Relaxed structures from a DFT study of Na on Zr's site in ZrO2 (P42/nmc)

They can include metastable forms and reference structures, such as a clean host or a free molecule. Learned potentials proposed many of the starting structures, and made any amorphous part.

A periodic cell (NaO96Zr47, charge -1), relaxed in r2SCAN:
144
Lattice="0 -7.2017 10.4544 7.2017 -10.8025 0 7.2017 10.8025 0" pbc="T T T"
O 8.051 -6.302 0.247
O 0.912 0.923 0.168
O 4.442 0.904 0.19
O 8.069 4.498 0.248
O 8.067 8.126 0.241
O 4.495 -6.288 0.265
O 4.487 -2.665 0.273
O 8.091 -2.696 0.257
O 11.676 -2.686 0.287
O 8.098 0.912 0.274
O 11.651 0.909 0.277
O 4.499 4.495 0.263
Zr 8.103 -8.125 1.317
Zr 4.536 -4.47 1.304
Zr 8.105 -4.516 1.284
Zr 11.673 -4.515 1.281
Zr 8.094 -0.892 1.312
Zr 11.665 -0.886 1.307
Zr 0.879 -0.814 1.312
Zr 4.48 2.67 1.324
Zr 8.083 2.707 1.312
Zr 11.691 2.715 1.305
Zr 8.011 6.307 1.262
Zr 4.453 -0.822 1.353
O 6.278 -7.985 2.325
O 9.887 -7.972 2.287
O 2.654 -4.459 2.282
O 6.332 -4.512 2.333
O 9.889 -4.481 2.311
O 6.287 -1.015 2.327
O 9.886 2.697 2.347
O 6.3 2.812 2.332
O 6.24 6.243 2.325
O 2.651 -1.061 2.386
O 13.466 -0.953 2.351
O 9.889 -0.838 2.351
O 7.98 -9.897 2.688
O 4.609 0.896 2.715
O 0.767 -2.785 2.791
O 8.091 -6.271 2.897
O 4.463 -6.239 2.876
O 4.515 -2.821 2.881
O 8.136 -2.698 2.858
O 11.661 -2.705 2.886
O 8.05 0.902 2.881
O 11.722 0.929 2.895
O 4.484 4.517 2.91
O 8.121 4.547 2.863
Zr 2.582 -2.851 3.666
Zr 6.364 -9.917 3.864
Zr 9.889 -6.372 3.892
Zr 2.684 -6.322 3.914
Zr 6.288 -6.307 3.921
Zr 9.883 -2.776 3.931
Zr 6.333 -2.672 3.866
Zr 13.432 -2.655 3.899
Na 2.707 0.946 3.914
Zr 6.227 0.919 3.905
Zr 9.882 0.888 3.917
Zr 6.304 4.531 3.907
O 6.28 -8.162 4.931
O 2.796 -4.483 4.939
O 13.632 -4.418 4.93
O 9.895 -0.951 4.936
O 6.406 -0.864 4.946
O 6.408 2.71 4.929
O 9.883 2.719 4.941
O 6.219 -11.698 4.985
O 9.879 -4.57 4.97
O 6.197 -4.463 4.952
O 9.889 -7.928 5.139
O 3.626 -1.694 5.135
O 1.045 -2.536 5.401
O 8.087 -9.974 5.477
O 4.383 -9.922 5.518
O 4.517 -6.352 5.478
O 7.915 -6.3 5.519
O 11.876 -6.261 5.506
O 8.101 -2.736 5.473
O 11.674 -2.735 5.493
O 4.704 -2.626 5.508
O 8.213 0.908 5.524
O 4.604 0.955 5.531
O 8.145 4.562 5.487
Zr 4.496 -8.151 6.528
Zr 8.128 -8.15 6.479
Zr 11.648 -8.059 6.516
Zr 4.487 -4.616 6.52
Zr 8.074 -4.519 6.539
Zr 0.894 -4.417 6.472
Zr 8.119 -0.911 6.47
Zr 11.635 -0.919 6.511
Zr 8.093 2.728 6.509
Zr 7.964 -11.661 6.615
Zr 11.678 -4.506 6.563
Zr 4.592 -0.707 6.719
O 9.854 -11.516 7.461
O 2.699 -4.4 7.533
O 13.508 -4.442 7.543
O 6.205 -11.694 7.612
O 6.276 -8.059 7.562
O 9.885 -8.148 7.642
O 2.707 -8.005 7.574
O 9.882 -4.501 7.565
O 6.264 -4.44 7.569
O 9.875 -0.895 7.571
O 6.412 -0.841 7.63
O 6.289 2.75 7.563
O 8.078 -13.438 8.08
O 8.02 -9.876 8.117
O 4.463 -9.85 8.115
O 8.095 -6.267 8.113
O 11.671 -6.272 8.109
O 0.89 -6.223 8.059
O 4.49 -6.206 8.063
O 8.091 -2.728 8.101
O 11.668 -2.714 8.111
O 4.484 -2.543 8.127
O 8.123 1.016 8.112
O 4.526 0.902 8.163
Zr 9.849 -9.879 9.141
Zr 2.676 -6.304 9.123
Zr 6.29 -6.296 9.124
Zr 13.508 -6.291 9.099
Zr 2.691 -2.719 9.13
Zr 9.87 -2.688 9.146
Zr 6.264 -13.502 9.169
Zr 2.679 -9.878 9.175
Zr 6.236 -9.858 9.183
Zr 9.88 -6.29 9.175
Zr 6.29 -2.705 9.152
Zr 6.362 0.947 9.179
O 9.877 -11.708 10.133
O 2.679 -4.484 10.144
O 6.253 -15.315 10.163
O 6.256 -11.68 10.193
O 2.669 -8.078 10.213
O 6.291 -8.062 10.191
O 9.87 -8.092 10.211
O 13.492 -8.052 10.197
O 6.291 -4.512 10.174
O 9.883 -4.481 10.188
O 6.294 -0.88 10.191
O 9.875 -0.884 10.163

A periodic cell (NaO96Zr47, charge +3, atomic moments summing to 1.8 μB), relaxed in r2SCAN:
144
Lattice="0 -7.2017 10.4544 7.2017 -10.8025 0 7.2017 10.8025 0" pbc="T T T"
O 4.538 -6.35 0.228
O 8.119 -6.221 0.214
O 4.467 -2.797 0.194
O 11.707 -2.652 0.241
O 8.036 -2.614 0.237
O 11.759 0.909 0.235
O 8.027 4.442 0.235
O 4.391 4.652 0.185
O 8.123 8.018 0.231
O 7.992 0.92 0.27
O 4.324 0.885 0.424
O 1.011 0.898 0.479
Zr 4.229 2.842 1.107
Zr 8.096 -7.981 1.231
Zr 4.436 -1.048 1.211
Zr 4.475 -4.569 1.298
Zr 8.106 -4.415 1.293
Zr 11.709 -4.408 1.328
Zr 0.957 -1.024 1.259
Zr 11.699 -0.884 1.332
Zr 8.297 2.697 1.291
Zr 11.798 2.693 1.309
Zr 8.073 6.235 1.292
Zr 8.033 -0.867 1.362
O 6.171 2.704 2.143
O 2.666 -4.73 2.292
O 6.289 -4.482 2.337
O 9.905 -4.333 2.332
O 9.855 -0.913 2.345
O 9.986 2.756 2.341
O 6.399 -8.315 2.39
O 9.815 -8.134 2.35
O 2.731 -0.862 2.362
O 13.62 -0.663 2.386
O 6.298 6.297 2.392
O 6.128 -0.764 2.476
O 5.325 1.783 2.709
O 8.108 -6.276 2.85
O 4.427 -2.777 2.801
O 0.915 -2.693 2.843
O 11.586 0.884 2.809
O 4.478 4.474 2.836
O 4.594 -6.378 2.881
O 8.031 -2.625 2.883
O 11.781 -2.573 2.858
O 8.099 0.983 2.863
O 8.019 4.334 2.861
Na 3.14 0.909 3.816
Zr 2.701 -6.29 3.908
Zr 6.202 -2.783 3.857
Zr 9.904 -2.736 3.928
Zr 13.54 -2.654 3.949
Zr 6.021 -9.875 3.959
Zr 9.905 -6.431 3.956
Zr 6.349 -6.299 3.955
Zr 2.682 -2.578 3.982
Zr 9.86 0.885 3.961
Zr 6.264 4.581 3.983
O 8.186 -9.985 4.091
Zr 6.523 0.715 4.213
O 10.051 -4.593 4.924
O 2.714 -4.461 4.913
O 6.475 2.694 4.88
O 6.318 -11.649 5.02
O 6.322 -8.101 5.016
O 6.337 -4.503 4.965
O 13.5 -4.459 4.981
O 9.955 -0.896 4.96
O 9.854 2.694 4.954
O 6.486 -1.102 5.079
O 9.937 -8.041 5.169
O 2.723 -0.987 5.184
O 4.486 -9.872 5.446
O 8.203 -9.882 5.432
O 4.559 -2.716 5.435
O 4.761 0.829 5.445
O 11.863 -6.35 5.504
O 4.476 -6.296 5.503
O 8.096 -6.268 5.48
O 8.342 -2.779 5.518
O 0.857 -2.718 5.464
O 11.725 -2.698 5.477
O 8.145 0.835 5.529
O 8.133 4.546 5.5
Zr 11.693 -8.165 6.509
Zr 0.926 -4.508 6.549
Zr 4.489 -4.493 6.533
Zr 11.727 -4.516 6.514
Zr 4.48 -0.939 6.538
Zr 11.735 -0.922 6.524
Zr 8.112 2.734 6.53
Zr 8.185 -11.829 6.607
Zr 4.512 -8.066 6.576
Zr 8.16 -7.951 6.63
Zr 8.125 -4.497 6.557
Zr 8.13 -1.013 6.592
O 6.322 -11.716 7.591
O 2.709 -8.084 7.575
O 6.318 -8.056 7.613
O 2.707 -4.521 7.556
O 6.318 -4.531 7.565
O 9.925 -4.516 7.59
O 13.536 -4.491 7.588
O 6.313 -0.913 7.626
O 9.946 -0.928 7.592
O 6.314 2.691 7.555
O 9.938 -11.694 7.689
O 9.943 -8.072 7.684
O 8.122 -9.88 8.001
O 4.499 -2.709 8.05
O 8.128 -13.458 8.056
O 4.524 -9.893 8.051
O 8.129 -6.328 8.112
O 11.731 -6.288 8.096
O 8.105 -2.706 8.099
O 11.719 -2.71 8.081
O 4.494 0.91 8.071
O 8.119 0.88 8.087
O 0.905 -6.325 8.167
O 4.495 -6.319 8.171
Zr 6.307 -13.483 9.124
Zr 2.715 -9.984 9.096
Zr 6.321 -9.908 9.11
Zr 9.972 -6.315 9.15
Zr 6.292 -2.664 9.134
Zr 9.935 -2.728 9.119
Zr 2.719 -2.566 9.136
Zr 6.321 0.891 9.111
Zr 9.911 -9.829 9.158
Zr 2.699 -6.347 9.184
Zr 6.31 -6.308 9.171
Zr 13.495 -6.318 9.156
O 6.083 -4.486 10.136
O 2.662 -4.438 10.137
O 6.373 -15.295 10.203
O 6.313 -11.693 10.173
O 9.824 -11.6 10.214
O 2.689 -8.184 10.168
O 6.191 -8.106 10.225
O 13.582 -8.118 10.191
O 9.876 -4.522 10.229
O 9.891 -0.971 10.171
O 6.287 -0.895 10.219
O 9.903 -8.052 10.256

A periodic cell (NaO96Zr47, charge -2, atomic moments summing to 0.9 μB), relaxed in r2SCAN:
144
Lattice="0 -7.2017 10.4544 7.2017 -10.8025 0 7.2017 10.8025 0" pbc="T T T"
O 0.917 0.884 0.191
O 4.483 0.883 0.191
O 4.517 -6.288 0.271
O 8.103 -6.323 0.282
O 4.529 -2.694 0.272
O 8.131 -2.707 0.283
O 11.677 -2.705 0.285
O 8.129 0.909 0.278
O 11.677 0.909 0.278
O 4.504 4.479 0.285
O 8.085 4.51 0.271
O 8.072 8.107 0.274
Zr 8.106 -8.171 1.327
Zr 4.497 -4.483 1.314
Zr 8.095 -4.522 1.312
Zr 11.709 -4.523 1.312
Zr 0.908 -0.864 1.327
Zr 4.491 -0.864 1.329
Zr 8.102 -0.896 1.31
Zr 11.702 -0.896 1.311
Zr 4.498 2.631 1.325
Zr 8.107 2.709 1.308
Zr 11.698 2.71 1.308
Zr 8.105 6.319 1.313
O 6.288 -8.016 2.328
O 9.902 -7.963 2.334
O 2.701 -4.521 2.327
O 6.293 -4.495 2.336
O 9.902 -4.546 2.346
O 2.699 -1.042 2.303
O 6.314 -1.001 2.325
O 13.49 -1 2.329
O 9.902 -0.88 2.336
O 9.902 2.678 2.332
O 6.314 2.785 2.328
O 6.31 6.306 2.336
O 7.98 -9.904 2.712
O 4.619 0.895 2.713
O 4.481 -6.284 2.881
O 8.08 -6.258 2.9
O 0.894 -2.742 2.917
O 4.503 -2.736 2.917
O 8.131 -2.735 2.892
O 11.673 -2.737 2.894
O 8.074 0.897 2.885
O 11.729 0.897 2.885
O 4.524 4.549 2.903
O 8.123 4.519 2.882
Zr 9.903 -6.286 3.841
Zr 6.361 -9.902 3.888
Zr 6.282 -6.309 3.906
Zr 2.702 -6.228 3.933
Zr 6.317 -2.7 3.925
Zr 9.902 -2.717 3.942
Zr 13.486 -2.703 3.927
Zr 2.698 -2.609 3.914
Na 2.699 0.842 3.88
Zr 6.239 0.898 3.888
Zr 9.902 0.909 3.925
Zr 6.323 4.49 3.903
O 6.196 -11.686 4.922
O 6.22 -8.099 4.939
O 6.422 -0.885 4.918
O 9.901 -0.919 4.937
O 6.371 2.701 4.941
O 9.906 2.749 4.929
O 6.349 -4.528 4.956
O 9.902 -4.527 4.963
O 13.449 -4.533 4.955
O 2.701 -4.421 4.973
O 9.909 -8.021 5.07
O 2.699 -1.033 5.144
O 4.399 -9.891 5.523
O 7.959 -9.906 5.519
O 4.478 -6.258 5.482
O 8.105 -6.347 5.512
O 11.687 -6.349 5.515
O 0.75 -2.689 5.519
O 4.65 -2.685 5.52
O 8.123 -2.723 5.519
O 11.683 -2.721 5.518
O 4.647 0.887 5.519
O 8.206 0.915 5.525
O 8.125 4.541 5.482
Zr 8.15 -11.686 6.529
Zr 11.727 -8.16 6.55
Zr 4.488 -8.084 6.496
Zr 0.896 -4.473 6.536
Zr 4.507 -4.471 6.536
Zr 8.105 -4.529 6.526
Zr 11.697 -4.528 6.529
Zr 4.45 -0.887 6.534
Zr 8.09 -0.897 6.521
Zr 11.713 -0.896 6.521
Zr 8.115 2.718 6.499
Zr 8.079 -8.151 6.552
O 6.307 -11.703 7.564
O 2.7 -8.087 7.56
O 6.278 -8.097 7.563
O 9.903 -8.103 7.551
O 2.701 -4.499 7.572
O 6.305 -4.497 7.569
O 9.901 -4.51 7.571
O 13.5 -4.495 7.568
O 6.295 -0.902 7.562
O 9.903 -0.915 7.567
O 6.325 2.705 7.564
O 9.901 -11.654 7.656
O 8.12 -13.506 8.122
O 4.498 -9.905 8.118
O 8.1 -9.873 8.127
O 0.898 -6.29 8.074
O 4.504 -6.292 8.074
O 8.099 -6.306 8.12
O 11.707 -6.302 8.121
O 4.482 -2.704 8.125
O 8.097 -2.707 8.121
O 11.706 -2.708 8.121
O 4.503 0.928 8.127
O 8.105 0.894 8.12
Zr 2.701 -9.901 9.143
Zr 2.701 -6.316 9.117
Zr 6.29 -6.306 9.13
Zr 13.515 -6.304 9.131
Zr 9.901 -2.68 9.133
Zr 6.309 -13.506 9.151
Zr 6.287 -9.904 9.153
Zr 9.902 -9.922 9.183
Zr 9.904 -6.286 9.154
Zr 2.699 -2.72 9.194
Zr 6.294 -2.705 9.153
Zr 6.316 0.899 9.156
O 6.303 -15.319 10.177
O 6.329 -11.702 10.178
O 9.905 -11.72 10.219
O 2.697 -8.109 10.167
O 6.336 -8.093 10.173
O 9.902 -8.095 10.169
O 13.471 -8.092 10.174
O 2.702 -4.527 10.194
O 6.297 -4.519 10.177
O 9.904 -4.479 10.178
O 6.275 -0.901 10.178
O 9.901 -0.889 10.183

A periodic cell (NaO96Zr47, atomic moments summing to 0.9 μB), relaxed in r2SCAN:
144
Lattice="0 -7.2017 10.4544 7.2017 -10.8025 0 7.2017 10.8025 0" pbc="T T T"
O 4.505 -6.274 0.239
O 4.521 -2.699 0.238
O 8.092 -2.704 0.218
O 0.911 0.91 0.194
O 4.48 0.898 0.177
O 11.655 0.901 0.227
O 8.097 4.517 0.243
O 8.095 -6.332 0.257
O 11.695 -2.706 0.263
O 8.119 0.913 0.264
O 4.482 4.501 0.259
O 8.065 8.119 0.267
Zr 4.51 -4.473 1.295
Zr 8.074 -4.527 1.276
Zr 11.733 -4.511 1.311
Zr 0.897 -0.854 1.337
Zr 4.521 -0.874 1.305
Zr 8.086 -0.902 1.269
Zr 11.685 -0.911 1.273
Zr 4.483 2.662 1.335
Zr 8.103 2.709 1.274
Zr 11.69 2.72 1.263
Zr 8.118 6.328 1.294
Zr 8.145 -8.145 1.364
O 6.276 -8.045 2.335
O 9.895 -4.583 2.344
O 2.711 -4.51 2.326
O 6.292 -4.483 2.322
O 2.715 -1.065 2.267
O 6.329 -1.033 2.327
O 9.886 -0.871 2.322
O 9.895 2.696 2.315
O 6.32 2.809 2.329
O 6.332 6.357 2.345
O 9.923 -7.944 2.406
O 13.451 -0.988 2.37
O 7.988 -9.915 2.708
O 4.668 0.89 2.67
O 8.144 -2.75 2.847
O 11.691 0.909 2.82
O 4.498 -6.295 2.863
O 8.058 -6.268 2.874
O 0.898 -2.718 2.919
O 4.514 -2.742 2.89
O 11.664 -2.732 2.872
O 8.054 0.917 2.873
O 8.14 4.541 2.851
O 4.549 4.583 2.86
Na 2.791 0.653 3.714
Zr 6.283 -9.886 3.78
Zr 9.912 -6.145 3.806
Zr 6.356 4.476 3.841
Zr 6.284 -6.332 3.908
Zr 2.723 -6.25 3.903
Zr 2.717 -2.671 3.878
Zr 6.324 -2.698 3.907
Zr 13.487 -2.696 3.943
Zr 9.894 -2.624 3.891
Zr 6.236 0.926 3.901
Zr 9.864 0.924 3.884
O 13.254 -4.63 4.939
O 6.373 -4.543 4.933
O 9.988 -4.384 4.946
O 6.346 -0.855 4.928
O 9.9 -0.876 4.941
O 9.912 2.73 4.922
O 6.57 -11.547 4.971
O 6.377 -8.14 4.991
O 2.746 -4.466 4.978
O 6.292 2.739 4.987
O 9.279 -8.689 5.113
O 2.619 -1.122 5.161
O 4.48 -9.904 5.449
O 8.397 -9.688 5.375
O 8.114 4.517 5.447
O 11.294 -6.523 5.463
O 4.53 -6.307 5.471
O 8.261 -6.29 5.481
O 0.669 -2.842 5.519
O 4.66 -2.697 5.502
O 8.08 -2.673 5.473
O 11.838 -2.611 5.499
O 4.534 0.921 5.493
O 8.154 0.931 5.498
Zr 4.467 -8.115 6.481
Zr 4.493 -4.487 6.531
Zr 8.085 -4.455 6.497
Zr 11.67 -4.53 6.486
Zr 4.443 -0.883 6.493
Zr 8.051 -0.87 6.525
Zr 11.677 -0.859 6.548
Zr 8.119 2.71 6.506
Zr 8.124 -11.902 6.582
Zr 11.786 -8.162 6.604
Zr 0.904 -4.573 6.57
Zr 8.024 -7.922 6.724
O 2.698 -8.112 7.546
O 9.86 -4.562 7.545
O 6.27 -11.746 7.582
O 6.193 -8.063 7.622
O 9.91 -8.068 7.554
O 2.675 -4.483 7.593
O 6.308 -4.521 7.555
O 13.511 -4.476 7.562
O 6.265 -0.897 7.565
O 9.886 -0.93 7.552
O 6.349 2.69 7.606
O 9.914 -11.657 7.66
O 8.058 -9.871 8.024
O 8.122 -13.439 8.094
O 4.482 -9.929 8.087
O 0.895 -6.303 8.067
O 8.061 -6.345 8.135
O 11.747 -6.272 8.061
O 4.46 -6.242 8.065
O 11.661 -2.777 8.087
O 4.481 -2.738 8.106
O 8.079 -2.708 8.081
O 4.497 0.946 8.125
O 8.095 0.872 8.108
Zr 6.259 -13.515 9.127
Zr 2.687 -9.889 9.146
Zr 6.279 -9.91 9.147
Zr 9.864 -9.92 9.129
Zr 2.692 -6.29 9.147
Zr 9.936 -6.29 9.13
Zr 6.281 -2.694 9.136
Zr 9.872 -2.68 9.124
Zr 6.215 -6.282 9.152
Zr 13.519 -6.287 9.155
Zr 2.721 -2.695 9.21
Zr 6.303 0.905 9.174
O 6.255 -15.31 10.178
O 6.321 -11.709 10.171
O 9.885 -11.694 10.22
O 2.688 -8.098 10.151
O 6.313 -8.087 10.186
O 9.891 -8.107 10.151
O 13.471 -8.078 10.204
O 2.706 -4.512 10.232
O 6.291 -4.493 10.179
O 9.907 -4.481 10.155
O 6.277 -0.906 10.188
O 9.885 -0.884 10.17

A periodic cell (NaO40Zr19, charge -1), relaxed in r2SCAN:
60
Lattice="3.6008 7.2017 -5.2272 3.6008 7.2017 5.2272 7.2017 -3.6008 -5.2272" pbc="T T T"
O 9.778 2.681 -8.014
O 8.193 4.688 -7.538
Zr 10.012 4.495 -6.478
Zr 6.392 4.495 -6.449
O 6.5 6.351 -5.571
O 6.351 2.697 -5.451
O 9.918 2.699 -5.422
O 9.864 6.321 -5.45
O 13.477 9.988 -5.363
O 8.13 8.188 -5.024
O 8.115 4.504 -4.896
O 4.651 4.607 -4.922
O 8.161 0.893 -4.841
O 11.558 8.168 -4.812
Zr 8.203 6.421 -3.991
Zr 8.217 -0.956 -3.898
Zr 4.421 2.744 -3.948
Zr 11.753 6.326 -3.886
Zr 8.146 9.943 -3.877
Zr 11.626 10.038 -3.932
Zr 4.682 -0.794 -3.829
Zr 8.096 2.718 -3.846
Zr 4.323 6.384 -3.846
O 6.308 6.206 -2.967
O 6.353 10.165 -2.855
O 6.455 -0.718 -2.805
O 2.697 2.658 -2.778
O 6.246 2.752 -2.841
O 9.929 2.759 -2.805
O 9.897 6.203 -2.838
O 9.947 10.085 -2.795
O 4.398 8.086 -2.498
O 8.252 8.172 -2.548
O 4.397 4.516 -2.351
O 4.559 0.921 -2.348
O 8.11 4.383 -2.299
O 8.189 11.887 -2.275
O 8.15 1.133 -2.181
O 11.643 8.014 -2.234
O 6.353 6.364 -1.497
Zr 6.25 4.329 -1.375
Zr 2.749 0.936 -1.329
Zr 6.346 0.906 -1.261
Zr 2.616 4.522 -1.251
Zr 9.9 4.546 -1.342
Zr 9.793 8.094 -1.268
Na 6.326 8.447 -1.298
Zr 6.39 11.772 -1.268
O 2.785 2.741 -0.204
O 6.299 2.697 -0.174
O 9.929 6.283 -0.196
O 6.313 10.182 -0.035
O 1.015 0.895 0.22
O 4.71 4.626 0.284
O 7.916 4.652 0.282
O 4.447 8.137 0.284
O 8.169 8.127 0.263
Zr 4.444 6.374 1.364
O 6.352 6.506 2.057
O 4.511 8.108 2.907

A periodic cell (NaO96Zr47, charge +3, atomic moments summing to 1.7 μB), relaxed in r2SCAN:
144
Lattice="0 -7.2017 10.4544 7.2017 -10.8025 0 7.2017 10.8025 0" pbc="T T T"
O 4.495 0.814 0.145
O 0.834 1.084 0.058
O 8.12 -6.33 0.173
O 8.163 -2.68 0.225
O 11.732 -2.659 0.238
O 8.071 4.448 0.204
O 4.421 -6.215 0.279
O 4.458 -2.664 0.261
O 8.11 0.908 0.258
O 11.715 0.917 0.256
O 4.505 4.474 0.266
O 8.001 8.125 0.375
Zr 0.702 -0.699 1.074
Zr 11.705 2.738 1.233
Zr 8.116 6.232 1.194
Zr 8.058 -4.518 1.255
Zr 11.797 -4.504 1.287
Zr 4.414 -4.446 1.329
Zr 4.783 -0.882 1.302
Zr 8.205 -0.883 1.288
Zr 11.715 -0.866 1.329
Zr 4.517 2.578 1.25
Zr 8.113 2.682 1.337
Zr 8.145 -8.064 1.368
O 2.682 -0.711 2.146
O 9.91 -4.588 2.171
O 6.252 -7.936 2.32
O 9.972 -7.896 2.326
O 6.252 -4.403 2.318
O 2.578 -4.215 2.445
O 13.521 -1.149 2.359
O 6.469 -0.966 2.39
O 9.923 -0.875 2.403
O 9.942 2.71 2.369
O 6.3 2.767 2.361
O 6.493 6.62 2.39
O 7.924 -9.861 2.596
O 1.862 -1.606 2.745
O 4.641 0.836 2.678
O 8.074 -6.224 2.838
O 8.16 -2.796 2.838
O 8.143 4.531 2.802
O 4.42 -6.118 2.885
O 11.604 -2.781 2.852
O 4.528 -2.529 2.89
O 11.768 0.856 2.863
O 8.128 0.957 2.884
O 4.644 4.759 2.883
Zr 9.961 -6.231 3.757
Zr 6.38 -9.872 3.884
Zr 2.673 -6.404 3.935
Zr 6.251 -6.329 3.865
Zr 6.38 -2.761 3.902
Zr 9.868 -2.715 3.923
Zr 6.27 0.933 3.889
Zr 9.936 0.881 3.921
Na 2.677 1.038 3.878
Zr 6.377 4.472 3.946
Zr 13.307 -2.737 3.968
Zr 2.956 -2.879 4.165
O 6.316 -8.099 4.939
O 9.941 -4.503 4.933
O 6.261 -11.707 4.965
O 6.431 -4.579 4.967
O 13.504 -4.522 5.004
O 2.858 -0.9 5.02
O 6.322 -0.912 4.968
O 9.94 -0.939 4.992
O 6.459 2.709 4.953
O 9.915 2.679 4.977
O 9.778 -7.885 5.087
O 2.788 -4.625 5.093
O 0.94 -2.74 5.177
O 7.986 -9.928 5.444
O 8.14 4.514 5.441
O 4.472 -9.912 5.502
O 4.572 -6.353 5.473
O 8.215 -6.373 5.492
O 11.791 -6.34 5.456
O 4.621 -2.801 5.471
O 8.109 -2.706 5.462
O 11.755 -2.713 5.468
O 8.181 0.861 5.527
O 4.673 0.994 5.476
Zr 7.846 -11.723 6.397
Zr 8.133 -8.211 6.527
Zr 4.53 -8.14 6.543
Zr 11.673 -8.086 6.526
Zr 11.729 -4.551 6.517
Zr 0.924 -4.513 6.472
Zr 8.129 -4.502 6.548
O 2.732 -1.039 6.485
Zr 8.18 -0.921 6.52
Zr 11.635 -0.889 6.534
Zr 4.807 -0.843 6.467
Zr 4.53 -4.62 6.567
Zr 8.075 2.666 6.555
O 6.216 -11.697 7.591
O 6.351 -8.175 7.602
O 2.731 -8.075 7.571
O 2.71 -4.5 7.63
O 6.305 -4.472 7.594
O 9.925 -4.515 7.553
O 13.568 -4.448 7.565
O 6.455 -0.874 7.639
O 9.901 -0.887 7.631
O 6.236 2.633 7.586
O 9.922 -8.159 7.663
O 8.182 -13.35 7.965
O 8.187 -10.095 8.039
O 0.876 -6.325 7.986
O 4.539 -6.304 8.048
O 4.503 -9.889 8.123
O 8.11 -6.283 8.099
O 11.701 -6.247 8.059
O 8.126 -2.758 8.078
O 11.706 -2.72 8.094
O 4.479 -2.534 8.077
O 4.446 0.664 8.076
O 8.113 0.994 8.168
Zr 6.354 -13.462 9.091
Zr 6.349 -9.925 9.113
Zr 2.686 -6.32 9.078
Zr 6.323 -6.31 9.133
Zr 9.909 -6.258 9.135
Zr 13.505 -6.191 9.084
Zr 6.295 -2.736 9.136
Zr 9.927 -2.699 9.136
Zr 2.712 -9.86 9.176
Zr 9.926 -9.808 9.21
Zr 2.744 -2.813 9.198
Zr 6.284 0.892 9.159
O 9.929 -11.712 9.931
O 6.158 -15.223 10.135
O 6.334 -11.69 10.18
O 2.51 -8.068 10.161
O 6.341 -8.124 10.22
O 13.498 -8.021 10.162
O 2.777 -4.567 10.23
O 6.267 -4.541 10.187
O 9.92 -4.492 10.187
O 6.291 -0.935 10.216
O 9.838 -0.88 10.224
O 9.935 -8.045 10.258

A periodic cell (NaO40Zr19, charge +3, net moment 2 μB), relaxed in HSE06:
60
Lattice="3.6008 7.2017 -5.2272 3.6008 7.2017 5.2272 7.2017 -3.6008 -5.2272" pbc="T T T"
O 10.068 2.935 -8.117
O 7.758 4.17 -7.793
Zr 9.47 4.509 -6.641
Zr 6.16 4.543 -6.439
O 9.704 6.317 -5.619
O 6.331 2.673 -5.542
O 9.771 2.796 -5.513
O 13.549 9.827 -5.519
O 6.315 6.297 -5.447
O 7.989 4.501 -5.107
O 11.629 8.146 -5.057
O 8.091 0.925 -4.997
O 4.591 4.446 -5.011
O 8.008 8.176 -4.961
O 4.713 8.056 -4.741
Zr 8.15 6.256 -4.058
Zr 11.973 9.973 -4.126
Zr 8.009 -0.871 -3.982
Zr 4.521 2.581 -3.994
Zr 8.076 2.71 -3.935
Zr 4.694 6.188 -3.941
Zr 11.834 6.507 -3.799
O 6.253 -1.335 -3.008
O 9.89 2.627 -2.888
O 6.278 2.723 -2.858
O 9.86 6.549 -2.921
O 6.163 9.925 -2.874
O 2.784 2.714 -2.793
O 6.439 6.362 -2.84
O 9.496 9.383 -2.842
O 8.162 4.497 -2.516
O 11.83 8.234 -2.481
O 8.106 11.602 -2.489
O 4.514 0.829 -2.388
O 7.955 0.83 -2.395
O 4.568 4.624 -2.392
O 8.459 8.704 -2.431
Zr 9.887 4.397 -1.409
Zr 2.813 4.66 -1.358
Zr 6.166 11.51 -1.36
Zr 2.696 0.928 -1.289
Zr 6.379 4.624 -1.348
Na 6.613 8.051 -1.29
Zr 6.244 1.062 -1.233
Zr 10.138 7.979 -1.16
O 4.448 8.017 -1.029
O 10.237 6.161 -0.397
O 2.637 2.793 -0.305
O 6.288 2.844 -0.172
O 6.265 9.975 -0.069
O 6.296 6.14 0.009
O 8.282 4.543 0.077
O 4.327 4.601 0.161
O 8.372 7.965 0.244
O 4.479 8.136 0.257
Zr 4.169 2.835 1.099
Zr 7.965 6.279 1.297
Zr 4.565 6.18 1.426
O 6.275 6.309 2.532
O 4.501 8.156 2.802

A periodic cell (NaO40Zr19, net moment 1 μB), relaxed in HSE06:
60
Lattice="3.6008 7.2017 -5.2272 3.6008 7.2017 5.2272 7.2017 -3.6008 -5.2272" pbc="T T T"
O 9.838 2.565 -8.083
O 8.153 4.493 -7.629
Zr 9.941 4.54 -6.687
Zr 6.403 4.48 -6.567
O 10.252 2.891 -5.484
O 6.103 6.208 -5.493
O 9.99 6.262 -5.48
O 13.545 9.984 -5.491
O 6.317 2.75 -5.448
O 8.025 7.982 -5.057
O 8.099 4.497 -5.003
O 8.331 1.006 -4.897
O 11.813 8.125 -4.921
Zr 8.06 9.75 -3.95
Zr 11.689 9.964 -3.958
Zr 8.168 -0.891 -3.916
Zr 8.099 2.748 -3.871
Zr 4.444 6.314 -3.941
Zr 8.062 6.255 -3.893
Zr 4.565 2.696 -3.786
Zr 11.652 6.51 -3.666
O 6.287 6.092 -2.954
O 6.296 -0.81 -2.889
O 9.913 2.628 -2.858
O 9.904 9.998 -2.87
O 6.338 10.094 -2.865
O 6.335 2.716 -2.843
O 2.695 2.753 -2.817
O 9.835 6.223 -2.823
O 4.363 8.058 -2.628
O 8.222 8.11 -2.561
O 4.501 0.97 -2.355
O 8.068 0.934 -2.301
O 8.131 4.447 -2.326
O 4.518 4.471 -2.305
O 11.619 8.057 -2.254
O 8.187 11.868 -2.34
Na 6.335 7.891 -1.565
Zr 6.319 11.869 -1.415
Zr 6.287 0.848 -1.309
Zr 2.647 0.853 -1.313
Zr 6.316 4.533 -1.274
Zr 9.945 4.59 -1.29
Zr 9.752 8.188 -1.302
Zr 2.744 4.544 -1.224
O 9.956 6.399 -0.259
O 2.706 2.653 -0.247
O 6.312 2.66 -0.238
O 6.243 6.161 -0.08
O 5.694 9.39 -0.103
O 0.921 0.939 0.146
O 4.819 8.43 0.093
O 8.184 4.545 0.25
O 7.696 11.482 0.245
O 4.418 4.405 0.295
O 8.149 8.186 0.262
Zr 8.095 6.399 1.243
Zr 4.609 6.122 1.359
O 6.401 6.356 2.423
O 4.497 8.094 2.76
